Relaxed structures: W2ReO9

One point defect at a time was put into W2ReO9: O vacancy (site 1 of 4); O vacancy (site 2 of 4); O vacancy (site 4 of 4). The perfect cell has 24 atoms. Its lattice was held, and the atoms relaxed.

A neutral O vacancy (site 1 of 4) in W2ReO9 (Cmmm), 24-atom cell, relaxed in r2SCAN (VASP):
23
Lattice="-7.4073 0 0 0 0 -7.5848 -3.7037 -6.3757 -3.7924" pbc="T T T"
O -5.544 -3.285 -9.514
Re -7.39 -6.355 -7.585
O -5.979 -5.08 -7.585
O -8.658 -4.903 -7.585
O -3.645 -3.547 -7.585
W -5.443 -3.356 -7.585
W -9.082 -3.115 -7.585
O -7.333 -2.608 -7.585
O -5.174 -1.394 -7.585
O -2.366 -1.183 -7.585
Re -3.899 -0.162 -7.585
O -5.544 -3.285 -5.656
O -1.834 -3.135 -5.688
O -3.755 -0.019 -5.695
O -8.703 -5.059 -3.792
O -3.766 -3.761 -3.792
W -1.878 -3.183 -3.792
W -5.495 -2.972 -3.792
O -7.37 -2.91 -3.792
O -2.467 -1.416 -3.792
O -5.202 -1.23 -3.792
O -1.834 -3.135 -1.897
O -3.755 -0.019 -1.89

A neutral O vacancy (site 1 of 4) in W2ReO9 (Cmmm), 24-atom cell, relaxed in PBEsol (VASP):
23
Lattice="-7.4148 0 0 0 0 -7.5842 -3.7074 -6.3797 -3.7921" pbc="T T T"
O -5.536 -3.275 -9.512
Re -7.4 -6.357 -7.584
O -5.998 -5.081 -7.584
O -8.668 -4.922 -7.584
O -3.653 -3.536 -7.584
W -5.482 -3.342 -7.584
W -9.133 -3.126 -7.584
O -7.343 -2.65 -7.584
O -5.18 -1.389 -7.584
O -2.377 -1.209 -7.584
Re -3.899 -0.156 -7.584
O -5.536 -3.275 -5.657
O -1.828 -3.139 -5.686
O -3.752 -0.012 -5.702
O -8.714 -5.055 -3.792
O -3.759 -3.755 -3.792
W -1.873 -3.189 -3.792
W -5.494 -2.977 -3.792
O -7.371 -2.921 -3.792
O -2.472 -1.409 -3.792
O -5.188 -1.23 -3.792
O -1.828 -3.139 -1.898
O -3.752 -0.012 -1.883

A neutral O vacancy (site 4 of 4) in W2ReO9 (Cmmm), 24-atom cell, relaxed in r2SCAN (VASP):
{"group": "C2/m", "cell": {"a": 14.747, "b": 7.585, "c": 7.407, "beta": 120.15}, "sites": [["O", "2b", 0, 0.5, 0], ["O", "2c", 0, 0, 0.5], ["O", "2d", 0, 0.5, 0.5], ["O", "4i", 0.2395, 0.5, 0.4718], ["O", "8j", 0.0368, 0.2409, 0.7908], ["O", "8j", 0.1388, 0.2204, 0.2083], ["O", "8j", 0.1436, 0.2504, 0.5697], ["Re", "4f", 0.25, 0.25, 0.5], ["W", "4g", 0, 0.261, 0], ["W", "4h", 0, 0.2485, 0.5]]}

A neutral O vacancy (site 4 of 4) in W2ReO9 (Cmmm), 24-atom cell, relaxed in PBEsol (VASP):
{"group": "C2/m", "cell": {"a": 14.757, "b": 7.584, "c": 7.415, "beta": 120.16}, "sites": [["O", "2a", 0, 0, 0], ["O", "2b", 0, 0.5, 0], ["O", "2c", 0, 0, 0.5], ["O", "4i", 0.2409, 0, 0.5063], ["O", "8j", 0.0362, 0.2593, 0.7821], ["O", "8j", 0.1393, 0.2755, 0.569], ["O", "8j", 0.1432, 0.2496, 0.2176], ["Re", "4f", 0.25, 0.25, 0.5], ["W", "4g", 0, 0.2515, 0], ["W", "4h", 0, 0.2388, 0.5]]}
